Orthorhombic Ta2NbMn3Co3Ga3 from first principles

Ta2NbMn3Co3Ga3 was modelled from TaMnCoGa (F-43m) by replacing 33.3% of the Ta by Nb in an ordered pattern.

PBEsol: plane-wave DFT, gave the structure
MACE-MPA-0: machine-learned potential, relaxed for itself
r2SCAN: meta-GGA DFT, relaxed for itself

Computing times, on virtual CPUs of a shared AMD EPYC server
Method | k-points | One run
PBEsol | 8×8×8 | 2.2 min on 1 CPU
r2SCAN | 8×8×8 | 2.3 min on 1 CPU
HSE06 | 8×8×8 | 1.8 min on 16 CPUs
MACE-MPA-0 | n/a | under 1 s on 1 CPU
One run is the wall time to compute the 12-atom cell from scratch, at fixed geometry with those k-points, plus any analysis of its bands, orbitals and charges, which differs between methods.

The properties listed below are for a state with no moment on Co or Mn. The formation energy's elemental references include antiferromagnetic fcc Mn.

The crystal is orthorhombic (Imm2). Its primitive cell in POSCAR format:
Ta2NbMn3Co3Ga3
1.0
0 -2.9358 2.9358
-5.8716 0 0
-2.9358 -5.8719 -2.936
Mn Co Ga Nb Ta
3 3 3 1 2
Direct
0.5 0.7503 0
0.8335 0.0833 0.3331
0.1665 0.4164 0.6669
0.1671 0.9165 0.6657
0.5 0.2513 0
0.8329 0.5822 0.3343
0.3335 0.8333 0.333
0.6665 0.1662 0.667
0 0.5004 0
0 0.0002 0
0.3333 0.3332 0.3334
0.6667 0.6667 0.6666

Band gap (eV): PBEsol gives 0.00, r2SCAN gives 0.19
Formation energy (eV/atom): PBEsol gives −0.300, MACE-MPA-0 gives −0.261, r2SCAN gives −0.179
Volume per atom (Å³): PBEsol gives 12.65, MACE-MPA-0 gives 13.37, r2SCAN gives 12.82
Bulk modulus (GPa): PBEsol gives 232, MACE-MPA-0 gives 195, r2SCAN gives 230

It has no band gap in PBEsol, and the states at the Fermi level are mainly Co d and Mn d. The hybrid HSE06 in a DFT program disagrees on the formation energy, giving 0.114 eV/atom.

At 0 K, PBEsol finds no imaginary vibration at the zone centre.